Relaxed structures: BeSnCTe

Hydrostatic pressure was applied to BeSnCTe. The atoms and the lattice relaxed at each pressure.

BeSnCTe (I212121), relaxed in PBEsol (VASP):
{"group": "I2_12_12_1", "cell": {"a": 5.096, "b": 5.174, "c": 11.549}, "sites": [["Be", "4c", 0, 0.25, 0.8173], ["C", "4a", 0.2072, 0.5, 0.75], ["Sn", "4c", 0, 0.25, 0.3377], ["Te", "4b", 0.25, 0.0578, 0]]}

BeSnCTe (I212121), at 1.5 GPa, relaxed in r2SCAN (VASP):
{"group": "I2_12_12_1", "cell": {"a": 5.13, "b": 5.198, "c": 11.441}, "sites": [["Be", "4c", 0, 0.25, 0.8189], ["C", "4a", 0.2075, 0.5, 0.75], ["Sn", "4c", 0, 0.25, 0.3389], ["Te", "4b", 0.25, 0.0538, 0]]}

BeSnCTe (I212121), at 1.5 GPa, relaxed in PBEsol (VASP):
{"group": "I2_12_12_1", "cell": {"a": 5.064, "b": 5.158, "c": 11.444}, "sites": [["Be", "4c", 0, 0.25, 0.8183], ["C", "4a", 0.2062, 0.5, 0.75], ["Sn", "4c", 0, 0.25, 0.3373], ["Te", "4b", 0.25, 0.0582, 0]]}

BeSnCTe (I212121), at 3 GPa, relaxed in r2SCAN (VASP):
{"group": "I2_12_12_1", "cell": {"a": 5.101, "b": 5.179, "c": 11.353}, "sites": [["Be", "4c", 0, 0.25, 0.8197], ["C", "4a", 0.2067, 0.5, 0.75], ["Sn", "4c", 0, 0.25, 0.3386], ["Te", "4b", 0.25, 0.0544, 0]]}

BeSnCTe (I212121), at 3 GPa, relaxed in PBEsol (VASP):
{"group": "I2_12_12_1", "cell": {"a": 5.032, "b": 5.144, "c": 11.351}, "sites": [["Be", "4c", 0, 0.25, 0.8192], ["C", "4a", 0.2052, 0.5, 0.75], ["Sn", "4c", 0, 0.25, 0.337], ["Te", "4b", 0.25, 0.0585, 0]]}

BeSnCTe (I212121), at 4.5 GPa, relaxed in r2SCAN (VASP):
{"group": "I2_12_12_1", "cell": {"a": 5.072, "b": 5.162, "c": 11.273}, "sites": [["Be", "4c", 0, 0.25, 0.8203], ["C", "4a", 0.206, 0.5, 0.75], ["Sn", "4c", 0, 0.25, 0.3383], ["Te", "4b", 0.25, 0.0549, 0]]}

BeSnCTe (I212121), at 4.5 GPa, relaxed in PBEsol (VASP):
{"group": "I2_12_12_1", "cell": {"a": 5.001, "b": 5.132, "c": 11.269}, "sites": [["Be", "4c", 0, 0.25, 0.82], ["C", "4a", 0.2041, 0.5, 0.75], ["Sn", "4c", 0, 0.25, 0.3367], ["Te", "4b", 0.25, 0.0587, 0]]}
